Relaxed structures: CuGaS2

Biaxial strain was applied to CuGaS2 in the (0001) plane. Positive strain is tensile. The atoms and the rest of the lattice relaxed, so that the only stress is the imposed one.

CuGaS2 (P3m1), relaxed in PBEsol (GPAW) (doubtful):
{"group": "P3m1", "cell": {"a": 3.75, "c": 6.167}, "sites": [["Cu", "1a", 0, 0, 0.9874], ["Ga", "1b", "1/3", "2/3", 0.5266], ["S", "1a", 0, 0, 0.359], ["S", "1b", "1/3", "2/3", 0.8876]]}

CuGaS2 (P3m1), -2% biaxial strain in the (0001) plane, relaxed in PBEsol (GPAW) (doubtful):
{"group": "P3m1", "cell": {"a": 3.675, "c": 6.247}, "sites": [["Cu", "1a", 0, 0, 0.9936], ["Ga", "1b", "1/3", "2/3", 0.5278], ["S", "1a", 0, 0, 0.3562], ["S", "1b", "1/3", "2/3", 0.883]]}

CuGaS2 (P3m1), -1% biaxial strain in the (0001) plane, relaxed in PBEsol (GPAW) (doubtful):
{"group": "P3m1", "cell": {"a": 3.713, "c": 6.206}, "sites": [["Cu", "1a", 0, 0, 0.9904], ["Ga", "1b", "1/3", "2/3", 0.5272], ["S", "1a", 0, 0, 0.3576], ["S", "1b", "1/3", "2/3", 0.8854]]}

CuGaS2 (P3m1), +1% biaxial strain in the (0001) plane, relaxed in PBEsol (GPAW) (doubtful):
{"group": "P3m1", "cell": {"a": 3.788, "c": 6.129}, "sites": [["Cu", "1a", 0, 0, 0.9847], ["Ga", "1b", "1/3", "2/3", 0.5258], ["S", "1a", 0, 0, 0.3605], ["S", "1b", "1/3", "2/3", 0.8897]]}

CuGaS2 (P3m1), +2% biaxial strain in the (0001) plane, relaxed in PBEsol (GPAW) (doubtful):
{"group": "P3m1", "cell": {"a": 3.825, "c": 6.094}, "sites": [["Cu", "1a", 0, 0, 0.9823], ["Ga", "1b", "1/3", "2/3", 0.5248], ["S", "1a", 0, 0, 0.362], ["S", "1b", "1/3", "2/3", 0.8916]]}

CuGaS2 (P3m1), +2% biaxial strain in the (0001) plane, other dimensions held, relaxed in PBEsol (GPAW) (doubtful):
{"group": "P3m1", "cell": {"a": 3.825, "c": 6.167}, "sites": [["Cu", "1a", 0, 0, 0.9836], ["Ga", "1b", "1/3", "2/3", 0.5257], ["S", "1a", 0, 0, 0.3617], ["S", "1b", "1/3", "2/3", 0.8896]]}
